Ta5MoC6 (Cmmm)

Ta5MoC6 was modelled from Ta5WC6 (Cmmm; itself made from TaC by substitution) by replacing W by Mo.

Method
Quantum ESPRESSO relaxed the cell in PBE, with SPMS 1.0 norm-conserving PBE pseudopotentials, cutoffs of 80 Ry for the orbitals and 320 Ry for the density, and Gaussian smearing of 0.1 eV. A copy was also relaxed with the machine-learned potential MACE-MPA-0.

Computing times, on virtual CPUs of a shared server
Method | k-points | One run
PBE (Quantum ESPRESSO) | 7×7×7 | 4.5 min on 8 CPUs
LAK (VASP) | 7×7×7 | not given
MACE-MPA-0 | n/a | under 1 s on 1 CPU
One run is the wall time to compute the 12-atom cell from scratch, at fixed geometry with those k-points, plus any analysis of its bands, orbitals and charges, which differs between methods.

The density of states is a broadened average over interpolated bands, and can be 20% or more from the value at the Fermi level itself. The formation energy's elemental references include diamond-cubic C.

Structure
{"space_group": "Cmmm (No. 65)", "abc_angstrom": [4.457, 13.39, 4.456], "angles": [90, 90, 90], "sites": [["C", "2d", 0, 0, 0.5], ["C", "4j", 0, 0.3314, 0.5], ["C", "2b", 0, 0.5, 0], ["C", "4i", 0, 0.167, 0], ["Ta", "4i", 0, 0.335, 0], ["Ta", "2a", 0, 0, 0], ["Ta", "4j", 0, 0.163, 0.5], ["Mo", "2c", 0, 0.5, 0.5]]}

Properties
Property | PBE | MACE-MPA-0
Formation energy (eV/atom) | −0.539 | −0.531
Volume per atom (Å³) | 11.08 | 11.09
Bulk modulus (GPa) | n/a | 384
Density of states within 0.4 eV of E_F (states/eV per atom) | 0.37 | n/a

It has no band gap in PBE, and the states at the Fermi level are mainly Ta d and Mo d.

Stability
At 0 K, MACE-MPA-0 finds no imaginary vibration in a supercell of 24 atoms.